Crystal record: Sc6InN7 (R-3)

Sc6InN7 was built from Sc6AlN7 (R-3; itself made from ScN by substitution) by replacing Al by In.

Method
The geometry is from r2SCAN (our DFT code, 500 eV cutoff) under symmetry constraints. Single-point runs followed with G0W0@HSE06 (VASP).

Computing times, on virtual CPUs of a shared AMD EPYC server
Method | k-points | One run
r2SCAN (our DFT code) | 5×5×5 | 32 s on 1 CPU
r2SCAN+rVV10 (VASP) | 5×5×5 | not given
r2SCANh (our DFT code) | 3×3×3 | 54 s on 1 CPU
HSE06 (VASP) | 3×3×3 | not given
G0W0@HSE06 (VASP) | 2×2×2 | not given
evGW0@r2SCAN (VASP) | 2×2×2 | not given
One run is the wall time to compute the 14-atom cell from scratch, at fixed geometry with those k-points, plus any analysis of its bands, orbitals and charges, which differs between methods.

The G0W0@HSE06 gap is rough, as its basis and k-mesh aren't fully converged. For the thermal conductivity, force constants were fitted to randomly displaced supercells, with k-meshes of their own, for the phonons' Boltzmann equation with three-phonon, four-phonon and isotope scattering. The crystal is perfect, ordered and at its 0 K volume, and conduction and scattering by electrons are left out. With r2SCAN or PBEsol, half of about 90 measured crystals came within a fifth and nine in ten within a factor of 2, not counting the softest and most anharmonic, for which no value is given. Heat that tunnels between modes is added, by Wigner's formula. A random alloy can conduct several times less than an ordered one, and tens of times less if its masses differ widely. A learned potential lacks long-range dipole forces, and is typically 10 to 25% from DFT.

Structure
Trigonal, R-3 (No. 148, hexagonal axes), with a = 8.457 Å, c = 7.835 Å
N 18f (0.4230, 0.1367, 0.005), 3a (0, 0, 0)
In 3b (0, 0, 1/2)
Sc 18f (0.0474, 0.2378, 0.166)

Properties
Property | Method and value
Band gap (eV) | r2SCAN gives 1.05, G0W0@HSE06 gives 1.83
Formation energy (eV/atom) | r2SCAN gives −1.857
Volume per atom (Å³) | r2SCAN gives 11.56
Mean lattice thermal conductivity at 300 K (W/(m K)) | r2SCAN gives 14.7

In r2SCAN the gap is indirect; the valence edge is mainly N p; the conduction edge is mainly Sc d. The self-consistent evGW0@r2SCAN in the program VASP gives a band gap of 1.73 eV. Local-orbital LDA in the program SIESTA disagrees on the band gap, giving 0.55 eV.

Stability
At 0 K, r2SCAN finds no imaginary vibration at the zone centre.